Pt6SbAs (P4/nmm)

This crystal was derived from Pt3Sb (I4/mmm) by making a 2 + 2 superlattice of Sb and As (001) planes.

Method
Structure relaxed by PBE in the program VASP. Also run on that structure: rSCAN (VASP). Relaxed separately: the machine-learned potential PET-OMat-S.

Computing times, on virtual CPUs of a shared server
Method | k-points | One run
PBE (VASP) | 8×8×2 | 4.4 min on 2 CPUs
rSCAN (VASP) | 8×8×2 | 4.1 min on 6 CPUs
PET-OMat-S | n/a | under 1 s on 1 CPU
One run is the wall time to compute the 16-atom cell from scratch, at fixed geometry with those k-points, plus any analysis of its bands, orbitals and charges, which differs between methods.

A machine-learned potential finds that this structure, once disturbed, distorts and gains at least 15 meV per atom. The density of states is a broadened average over interpolated bands, and can be 20% or more from the value at the Fermi level itself.

Properties
Property | PBE | PET-OMat-S | rSCAN
Formation energy (eV/atom) | −0.110 | −0.108 | n/a
Volume per atom (Å³) | 16.76 | 16.74 | n/a
Density of states within 0.4 eV of E_F (states/eV per atom) | 0.47 | n/a | 0.41

It has no band gap in PBE, and the states at the Fermi level are mainly Pt d.

Stability
At 0 K, PET-OMat-S finds it unstable, with imaginary vibration at the zone centre (down to 44i cm⁻¹).

Structure
The crystal is tetragonal (P4/nmm). Its primitive cell in POSCAR format:
Pt6SbAs
1.0
3.9593 0 0
0 3.9593 0
0 0 17.1086
As Sb Pt
2 2 12
Direct
0 0 0.1475
0.5 0.5 0.3525
0.5 0.5 0.6329
0 0 0.8671
0 0.5 0.0046
0.5 0 0.4954
0.5 0 0.0046
0 0.5 0.4954
0 0.5 0.25
0.5 0 0.75
0.5 0 0.25
0 0.5 0.75
0 0 0.3818
0.5 0.5 0.8893
0.5 0.5 0.1182
0 0 0.6107